Relaxed structures: La2Pt3InSi4

In La2Pt3InSi4, one Si atom in 12 (site 3 of 3) was replaced by Ge or As. All runs used one cell of 30 atoms, in which the atoms and the lattice relaxed.

La2Pt3InSi4 (C222), relaxed in r2SCAN (our DFT code):
{"group": "C222", "cell": {"a": 6.092, "b": 6.101, "c": 10.259}, "sites": [["In", "2b", 0, 0.5, 0], ["La", "4k", 0.25, 0.25, 0.2616], ["Pt", "2a", 0, 0, 0], ["Pt", "4k", 0.25, 0.25, 0.6134], ["Si", "2c", 0, 0.5, 0.5], ["Si", "2d", 0, 0, 0.5], ["Si", "4k", 0.25, 0.25, 0.8498]]}

La2Pt3InSi4 (C222), relaxed in PBEsol (our DFT code):
{"group": "C222", "cell": {"a": 6.049, "b": 6.059, "c": 10.172}, "sites": [["In", "2b", 0, 0.5, 0], ["La", "4k", 0.25, 0.25, 0.2613], ["Pt", "2a", 0, 0, 0], ["Pt", "4k", 0.25, 0.25, 0.6139], ["Si", "2c", 0, 0.5, 0.5], ["Si", "2d", 0, 0, 0.5], ["Si", "4k", 0.25, 0.25, 0.8498]]}

La2Pt3InSi4 (C222), relaxed in SOGGA (VASP):
{"group": "C222", "cell": {"a": 6.022, "b": 6.03, "c": 10.147}, "sites": [["In", "2b", 0, 0.5, 0], ["La", "4k", 0.25, 0.25, 0.2614], ["Pt", "2a", 0, 0, 0], ["Pt", "4k", 0.25, 0.25, 0.6143], ["Si", "2c", 0, 0.5, 0.5], ["Si", "2d", 0, 0, 0.5], ["Si", "4k", 0.25, 0.25, 0.85]]}

La2Pt3InSi4 (C222), relaxed in r2SCAN+SOC (our DFT code):
{"group": "C222", "cell": {"a": 6.082, "b": 6.091, "c": 10.263}, "sites": [["In", "2b", 0, 0.5, 0], ["La", "4k", 0.25, 0.25, 0.2616], ["Pt", "2a", 0, 0, 0], ["Pt", "4k", 0.25, 0.25, 0.6138], ["Si", "2c", 0, 0.5, 0.5], ["Si", "2d", 0, 0, 0.5], ["Si", "4k", 0.25, 0.25, 0.8497]]}

La2Pt3InSi4 (C222), relaxed in HSE06 (our DFT code):
{"group": "C222", "cell": {"a": 6.073, "b": 6.077, "c": 10.235}, "sites": [["In", "2b", 0, 0.5, 0], ["La", "4k", 0.25, 0.25, 0.2626], ["Pt", "2a", 0, 0, 0], ["Pt", "4k", 0.25, 0.25, 0.6129], ["Si", "2c", 0, 0.5, 0.5], ["Si", "2d", 0, 0, 0.5], ["Si", "4k", 0.25, 0.25, 0.849]]}

Ge substituting for Si (site 3 of 3) in La2Pt3InSi4 (C222), 1 in 12, relaxed in r2SCAN (our DFT code):
30
Lattice="4.3079 4.3246 0 -8.6167 4.3255 0 0 0 10.2954" pbc="T T T"
In -2.161 2.179 0.018
In -6.456 6.471 0.018
In -2.155 6.488 0
Pt 0.029 4.479 0.075
Pt -4.338 8.496 0.075
Si 2.154 4.325 1.548
Si -6.478 4.32 1.552
Si -2.139 4.33 1.552
La -4.309 2.175 2.698
La 0 2.162 2.699
La -4.308 6.476 2.698
Pt -6.458 4.319 3.982
Pt -2.159 4.332 3.982
Pt 2.154 4.325 3.971
Si -2.172 2.164 5.131
Si 0.001 4.342 5.133
Si -6.445 6.487 5.131
Si -2.155 6.488 5.148
Si -4.31 8.633 5.133
Si -4.309 4.325 5.157
Pt 0 2.162 6.23
Pt -4.309 2.164 6.32
Pt -4.308 6.487 6.32
La -6.469 4.321 7.59
La -2.148 4.33 7.59
La 2.154 4.325 7.594
Si -4.31 2.189 8.745
Ge 0 2.162 8.736
Si -4.307 6.462 8.745
Pt -4.309 4.325 10.267

Ge substituting for Si (site 3 of 3) in La2Pt3InSi4 (C222), 1 in 12, relaxed in PBEsol (our DFT code):
30
Lattice="4.2773 4.2895 0 -8.5604 4.2953 0 0 0 10.2077" pbc="T T T"
In -2.15 2.16 0.019
In -6.413 6.427 0.019
Pt 0.017 4.411 0.061
Pt -4.302 8.465 0.061
Si -6.431 4.289 1.539
Si -2.131 4.298 1.539
Si 2.138 4.29 1.536
La -0.001 2.146 2.671
La -4.282 2.157 2.671
La -4.281 6.43 2.671
Pt -6.416 4.289 3.942
Pt -2.146 4.298 3.942
Pt 2.138 4.29 3.934
Si -2.157 2.148 5.089
Si -4.281 4.293 5.111
Si -0.002 4.307 5.09
Si -6.406 6.439 5.089
Si -2.143 6.438 5.105
Si -4.283 8.569 5.09
Pt -0.001 2.146 6.189
Pt -4.281 2.148 6.271
Pt -4.281 6.438 6.271
La -6.425 4.29 7.532
La -2.138 4.297 7.532
La 2.138 4.29 7.533
Ge -0.001 2.146 8.665
Si -4.281 2.168 8.67
Si -4.281 6.418 8.67
Pt -4.281 4.293 10.192
In -2.143 6.438 10.206

Ge substituting for Si (site 3 of 3) in La2Pt3InSi4 (C222), 1 in 12, relaxed in SOGGA (VASP):
30
Lattice="4.2577 4.2695 0 -8.5205 4.2746 0 0 0 10.1806" pbc="T T T"
In -2.14 2.148 0.019
In -6.382 6.398 0.019
Pt 0.014 4.379 0.055
Pt -4.278 8.437 0.055
Si -6.399 4.268 1.534
Si -2.123 4.278 1.534
Si 2.128 4.27 1.532
La -4.262 2.145 2.666
La -0.001 2.136 2.666
La -4.261 6.4 2.666
Pt -6.386 4.268 3.927
Pt -2.136 4.278 3.927
Pt 2.128 4.27 3.92
Si -2.146 2.138 5.075
Si -4.261 4.273 5.097
Si -0.001 4.287 5.078
Si -6.376 6.408 5.075
Si -2.132 6.408 5.091
Si -4.263 8.528 5.078
Pt -0.001 2.136 6.18
Pt -4.261 2.138 6.258
Pt -4.261 6.407 6.258
La -6.394 4.269 7.51
La -2.128 4.276 7.51
La 2.128 4.27 7.51
Ge -0.001 2.136 8.643
Si -4.261 2.156 8.649
Si -4.261 6.39 8.649
Pt -4.261 4.273 10.167
In -2.132 6.408 10.179

Ge substituting for Si (site 3 of 3) in La2Pt3InSi4 (C222), 1 in 12, relaxed in HSE06 (our DFT code):
30
Lattice="4.2959 4.3083 0 -8.5893 4.3058 0 0 0 10.2702" pbc="T T T"
In -2.159 2.168 0.019
In -6.429 6.445 0.019
In -2.146 6.461 0
Pt 0.03 4.441 0.064
Pt -4.322 8.48 0.064
Si -6.458 4.301 1.557
Si -2.13 4.312 1.557
Si 2.148 4.308 1.555
La -4.295 2.164 2.701
La 0 2.154 2.701
La -4.293 6.45 2.701
Pt -6.437 4.3 3.977
Pt -2.151 4.313 3.977
Pt 2.148 4.308 3.968
Si -2.163 2.155 5.12
Si -4.294 4.307 5.143
Si 0.001 4.323 5.121
Si -6.426 6.459 5.12
Si -2.146 6.461 5.135
Si -4.294 8.599 5.121
Pt 0 2.154 6.219
Pt -4.295 2.153 6.299
Pt -4.293 6.46 6.299
La -6.445 4.301 7.562
La -2.144 4.312 7.562
La 2.148 4.308 7.563
Si -4.298 2.175 8.715
Ge 0 2.154 8.715
Si -4.291 6.439 8.715
Pt -4.294 4.307 10.245

As substituting for Si (site 3 of 3) in La2Pt3InSi4 (C222), 1 in 12, relaxed in r2SCAN (our DFT code):
30
Lattice="4.2964 4.336 0 -8.5911 4.3344 0 0 0 10.3497" pbc="T T T"
In -2.15 2.201 0.042
In -6.44 6.469 0.042
Pt 0.032 4.597 0.151
Pt -4.326 8.409 0.151
Si -6.464 4.322 1.565
Si -2.126 4.348 1.565
Si 2.148 4.336 1.554
La -4.302 2.19 2.72
La 0 2.168 2.728
La -4.289 6.48 2.72
Pt -6.439 4.329 4.001
Pt -2.151 4.341 4.001
Pt 2.148 4.336 3.978
Si -2.178 2.165 5.144
Si 0.008 4.368 5.148
Si -6.413 6.505 5.144
Si -4.302 8.638 5.148
Si -4.295 4.335 5.189
Si -2.147 6.503 5.173
Pt 0 2.168 6.216
Pt -4.294 2.17 6.361
Pt -4.297 6.5 6.361
La -6.467 4.331 7.615
La -2.124 4.339 7.615
La 2.148 4.336 7.618
As 0 2.168 8.729
Si -4.285 2.229 8.785
Si -4.306 6.441 8.785
Pt -4.295 4.335 10.307
In -2.147 6.503 10.34

As substituting for Si (site 3 of 3) in La2Pt3InSi4 (C222), 1 in 12, relaxed in PBEsol (our DFT code):
30
Lattice="4.2654 4.2931 0 -8.5364 4.2986 0 0 0 10.2589" pbc="T T T"
In -2.145 2.169 0.043
In -6.393 6.425 0.043
Pt 0.018 4.475 0.103
Pt -4.291 8.412 0.103
Si -6.412 4.287 1.55
Si -2.126 4.307 1.55
Si 2.132 4.294 1.545
La -0.001 2.147 2.697
La -4.274 2.164 2.689
La -4.264 6.43 2.689
Pt 2.132 4.294 3.942
Pt -6.398 4.293 3.957
Pt -2.14 4.301 3.957
Si -2.161 2.148 5.103
Si -4.269 4.297 5.141
Si 0.002 4.322 5.107
Si -6.377 6.446 5.103
Si -2.136 6.443 5.128
Si -4.275 8.564 5.107
Pt -0.001 2.147 6.188
Pt -4.269 2.152 6.31
Pt -4.27 6.442 6.31
La -6.42 4.296 7.561
La -2.119 4.297 7.561
La 2.132 4.294 7.559
As -0.001 2.147 8.67
Si -4.26 2.196 8.71
Si -4.278 6.398 8.71
Pt -4.269 4.297 10.235
In -2.136 6.443 10.251

As substituting for Si (site 3 of 3) in La2Pt3InSi4 (C222), 1 in 12, relaxed in SOGGA (VASP):
30
Lattice="4.2468 4.2698 0 -8.4996 4.2758 0 0 0 10.2279" pbc="T T T"
In -2.142 2.153 0.043
In -6.359 6.394 0.043
Pt 0.013 4.42 0.083
Pt -4.268 8.397 0.083
Si -6.382 4.264 1.544
Si -2.12 4.283 1.544
Si 2.122 4.271 1.541
La -4.256 2.149 2.682
La -0.001 2.136 2.689
La -4.246 6.399 2.682
Pt -6.371 4.271 3.941
Pt -2.13 4.277 3.941
Pt 2.122 4.271 3.928
Si -2.15 2.136 5.09
Si -4.251 4.274 5.123
Si 0.001 4.298 5.094
Si -6.351 6.411 5.09
Si -2.127 6.409 5.112
Si -4.256 8.52 5.094
Pt -0.001 2.136 6.184
Pt -4.251 2.141 6.294
Pt -4.25 6.407 6.294
La -6.389 4.274 7.539
La -2.113 4.273 7.539
La 2.122 4.271 7.535
As -0.001 2.136 8.654
Si -4.244 2.177 8.685
Si -4.258 6.37 8.685
Pt -4.251 4.274 10.212
In -2.127 6.409 10.222

As substituting for Si (site 3 of 3) in La2Pt3InSi4 (C222), 1 in 12, relaxed in r2SCAN+SOC (our DFT code):
30
Lattice="4.2935 4.3332 0 -8.5845 4.3306 0 0 0 10.3337" pbc="T T T"
In -2.153 2.199 0.043
In -6.431 6.464 0.043
Pt 0.032 4.592 0.145
Pt -4.322 8.404 0.145
Si -6.46 4.319 1.563
Si -2.123 4.344 1.563
Si 2.147 4.333 1.552
La -4.298 2.188 2.714
La 0 2.166 2.722
La -4.286 6.475 2.714
Pt -6.434 4.325 3.993
Pt -2.15 4.338 3.993
Pt 2.147 4.333 3.969
Si -2.175 2.163 5.136
Si 0.009 4.364 5.141
Si -6.409 6.5 5.136
Si -4.299 8.633 5.141
Si -4.292 4.331 5.182
Si -2.145 6.498 5.165
Pt 0 2.166 6.212
Pt -4.29 2.167 6.353
Pt -4.293 6.496 6.353
La -6.461 4.327 7.604
La -2.123 4.336 7.604
La 2.147 4.333 7.609
As 0 2.166 8.719
Si -4.283 2.225 8.771
Si -4.3 6.438 8.771
Pt -4.292 4.331 10.29
In -2.145 6.498 10.326

As substituting for Si (site 3 of 3) in La2Pt3InSi4 (C222), 1 in 12, relaxed in HSE06 (our DFT code):
30
Lattice="4.2809 4.3128 0 -8.5593 4.3104 0 0 0 10.3288" pbc="T T T"
In -2.155 2.179 0.044
In -6.404 6.443 0.044
Pt 0.031 4.519 0.115
Pt -4.308 8.417 0.115
Si -6.437 4.3 1.569
Si -2.121 4.322 1.569
Si 2.141 4.312 1.566
La -4.285 2.173 2.723
La 0 2.156 2.73
La -4.273 6.449 2.723
Pt -6.416 4.307 3.995
Pt -2.143 4.316 3.995
Pt 2.141 4.312 3.979
Si -2.165 2.154 5.138
Si 0.006 4.338 5.141
Si -6.394 6.469 5.138
Si -4.284 8.597 5.141
Si -4.279 4.311 5.175
Si -2.139 6.468 5.16
Pt 0 2.156 6.224
Pt -4.28 2.157 6.342
Pt -4.279 6.466 6.342
La -6.437 4.308 7.591
La -2.121 4.314 7.591
La 2.141 4.312 7.59
As 0 2.156 8.73
Si -4.273 2.209 8.758
Si -4.286 6.413 8.758
Pt -4.279 4.311 10.292
In -2.139 6.468 10.322
